Sc2CrRh5B2 (P4/mbm)

The starting structure is Materials Project mp-542021.

VASP relaxed the atoms and the lattice in PBE, with PBE PAW potentials (B, Sc_sv, Cr_pv, Rh_pv), a 520 eV cutoff, Gaussian smearing of 0.1 eV and 3×3×9 k-points along the computed cell's own vectors. The spins are collinear and spin–orbit coupling is left out, so no moment has an orbital part. An atom's moment is the part within a sphere round it, so the atoms' moments needn't add up to the cell's. In a test, such moments on V to Ni lay typically 0.2 to 0.4 μB from measured ordered moments. In a test, a search of spin orders like the one below ended with antiparallel spins for three in four known antiferromagnets, and with parallel ones for seven in eight ferromagnets.

Computing times, on virtual CPUs of a shared server
Method | k-points | Work | Runs | Total CPU time
PBE (VASP) | 3×3×9 | 1 cell of 20 atoms, relaxed | 3 | 93 min
A total includes any relaxation, mostly from another method's geometry, and further runs for band edges, spin states, other properties or references, whose cells and meshes can differ.

The PBE formation energy is against the pure elements, each relaxed by the same method, and has no fitted corrections. In a test on known compounds, such values lay typically 0.05 eV per atom from measured enthalpies, and over 0.18 in one case of ten. It doesn't show whether the crystal is stable against other compounds.

The crystal is tetragonal, P4/mbm (No. 127), with a = 9.345 Å, c = 3.076 Å. These and the sites are of the conventional cell, and the computed one has 20 atoms.

Element | Site | Position | Spin moment in PBE (μB)
B | 4g | 0.1229, 0.3771, 0 | 0.00
Sc | 4g | 0.3241, 0.1759, 0 | −0.06
Cr | 2a | 0, 0, 0 | 2.62
Rh | 8j | 0.0708, 0.2185, 1/2 | 0.07
Rh | 2c | 0, 1/2, 1/2 | −0.04

Net spin moment of the 20-atom cell: PBE gives 5.49 μB
Formation energy: PBE gives −0.679 eV/atom
Volume: PBE gives 13.43 Å³ per atom

In PBE the state given has parallel spins, and no gap or one of under 0.1 eV. Its spins started with sizes of 3 μB on Cr. The crystal was first relaxed from a start with parallel spins, and one other pattern of signs was then tried at that geometry. The first state is the one given. The other had antiparallel spins that cancel, and lay 5 meV per atom of Cr above it. So small a difference leaves the true order open. The relaxation kept the symmetry of the atoms and their starting spins. Any distortions of under 0.02 Å were then averaged out.

The measured lattice constant a is 9.337 Å (Nagelschmitz et al., 2001), while PBE gives 9.345 Å. The measured lattice constant c is 3.058 Å (Nagelschmitz et al., 2001), while PBE gives 3.076 Å.